Computed properties of CdHg3BeTe5 (R3m)

CdHg3BeTe5 was modelled from CdHg3ZnTe5 (R3m; itself made from Hg4ZnTe5 by substitution) by replacing Zn by Be.

The geometry is from r2SCAN (VASP, 450 eV cutoff) under symmetry constraints. Single-point runs followed with the hybrid HSE06 (VASP). Values from PBEsol (VASP) and the machine-learned potential MACE-MPA-0+D3(BJ) follow a separate relaxation.

Computing times, on virtual CPUs of a shared Intel Xeon server
Method | k-points | One run
r2SCAN (VASP) | 7×7×7 | 3.4 min on 12 CPUs
PBEsol (VASP) | 7×7×7 | 5.8 min on 1 CPU
HSE06 (VASP) | 4×4×4 | 17 min on 16 CPUs
MACE-MPA-0+D3(BJ) | n/a | under 1 s on 1 CPU
One run is the wall time to compute the 10-atom cell from scratch, at fixed geometry with those k-points, plus any analysis of its bands, orbitals and charges, which differs between methods. Semilocal runs correct the energies, forces and stresses of HSE06 (VASP) for a coarse k-mesh, and a single run's time leaves them out.

Spin-orbit coupling is left out of the properties listed below, though the crystal holds Hg and Te. The HSE06 k-mesh is coarse, which can put its gap about 0.1 eV off.

Property | r2SCAN | HSE06 | PBEsol | MACE-MPA-0+D3(BJ)
Band gap (eV) | 0.13 | 0.53 | 0.00 | n/a
Formation energy (eV/atom) | −0.261 | n/a | −0.173 | −0.114
Volume per atom (Å³) | 32.91 | n/a | 32.01 | 32.50
Bulk modulus (GPa) | n/a | n/a | n/a | 43

The r2SCAN gap is so narrow that the bands may be crossed or inverted. VdW-DF2 in the program VASP disagrees on the volume per atom, giving 37.22 Å³.

At 0 K, MACE-MPA-0+D3(BJ) finds no imaginary vibration in a supercell of 40 atoms.

The crystal is trigonal, R3m (No. 160, hexagonal axes), with a = 4.522 Å, c = 55.755 Å. Its sites are Be 3a (0, 0, 0.6006); Cd 3a (0, 0, 0.2046); Te 3a (0, 0, 0.0466), 3a (0, 0, 0.4495), 3a (0, 0, 0.8524), 3a (0, 0, 0.2554), 3a (0, 0, 0.6440); Hg 3a (0, 0, 0.9961), 3a (0, 0, 0.3990), 3a (0, 0, 0.8019). Be has 4 Te at 2.42 to 2.69 Å; Cd has 4 Te at 2.81 to 2.83 Å; Hg has 4 Te at 2.81 to 2.82 Å.